Relaxed structures: Ir2CoZn

The outermost plane of Co on both faces of a (100) film of Ir2CoZn was replaced by Mn, Fe or Ni. The film has 20 atoms in its cell. They relaxed, at the in-plane lattice that an earlier step gave it.

A (100) film of Ir2CoZn, about 9 Å thick, spin-polarized, relaxed in PBEsol (doubtful):
20
Lattice="7.4827 0 0 0 3.6978 0 0 0 20.3963" pbc="T T F"
Zn 5.66 0 6.378
Ir 1.853 0 6.623
Ir 0.094 1.849 6.572
Co 3.606 1.849 6.608
Ir 3.768 0 8.31
Co 7.466 0 8.337
Ir 5.621 1.849 8.267
Zn 1.87 1.849 8.431
Ir 1.88 0 10.198
Zn 5.604 0 10.198
Co 3.762 1.849 10.198
Ir 7.447 1.849 10.198
Zn 1.87 1.849 11.965
Ir 3.768 0 12.086
Co 7.466 0 12.06
Ir 5.621 1.849 12.129
Ir 1.853 0 13.773
Ir 0.094 1.849 13.824
Co 3.606 1.849 13.788
Zn 5.66 0 14.018

A (100) film of Ir2CoZn, about 9 Å thick, with Mn for the outermost Co, spin-polarized, relaxed in PBEsol (doubtful):
20
Lattice="7.4827 0 0 0 3.6978 0 0 0 20.6408" pbc="T T F"
Zn 5.719 0 6.54
Mn 3.58 1.849 6.491
Ir 1.827 0 6.718
Ir 0.075 1.849 6.706
Ir 3.765 0 8.41
Ir 5.623 1.849 8.427
Co 7.465 0 8.484
Zn 1.885 1.849 8.546
Ir 1.883 0 10.32
Zn 5.59 0 10.32
Co 3.759 1.849 10.32
Ir 7.458 1.849 10.32
Zn 1.885 1.849 12.095
Ir 3.765 0 12.231
Co 7.465 0 12.157
Ir 5.623 1.849 12.213
Ir 1.827 0 13.923
Ir 0.075 1.849 13.934
Zn 5.719 0 14.101
Mn 3.58 1.849 14.15

A (100) film of Ir2CoZn, about 9 Å thick, with Fe for the outermost Co, spin-polarized, relaxed in PBEsol (doubtful):
20
Lattice="7.4827 0 0 0 3.6978 0 0 0 20.6408" pbc="T T F"
Zn 5.693 0 6.519
Fe 3.582 1.849 6.638
Ir 1.847 0 6.727
Ir 0.082 1.849 6.69
Ir 3.767 0 8.427
Ir 5.627 1.849 8.402
Co 7.469 0 8.471
Zn 1.866 1.849 8.55
Ir 1.88 0 10.32
Zn 5.606 0 10.32
Co 3.763 1.849 10.32
Ir 7.454 1.849 10.32
Zn 1.866 1.849 12.091
Ir 3.767 0 12.214
Co 7.469 0 12.17
Ir 5.627 1.849 12.239
Ir 1.847 0 13.914
Ir 0.082 1.849 13.95
Fe 3.582 1.849 14.003
Zn 5.693 0 14.122

A (100) film of Ir2CoZn, about 9 Å thick, with Ni for the outermost Co, spin-polarized, relaxed in PBEsol:
20
Lattice="7.4827 0 0 0 3.6978 0 0 0 20.6408" pbc="T T F"
Zn 5.646 0 6.509
Ir 1.838 0 6.749
Ir 0.093 1.849 6.719
Ni 3.635 1.849 6.712
Ir 3.765 0 8.434
Ir 5.612 1.849 8.404
Co 7.464 0 8.463
Zn 1.891 1.849 8.548
Ir 1.875 0 10.32
Zn 5.6 0 10.32
Co 3.755 1.849 10.32
Ir 7.45 1.849 10.32
Zn 1.891 1.849 12.093
Ir 3.765 0 12.207
Co 7.464 0 12.178
Ir 5.612 1.849 12.237
Ir 1.838 0 13.891
Ir 0.093 1.849 13.922
Ni 3.635 1.849 13.929
Zn 5.646 0 14.132
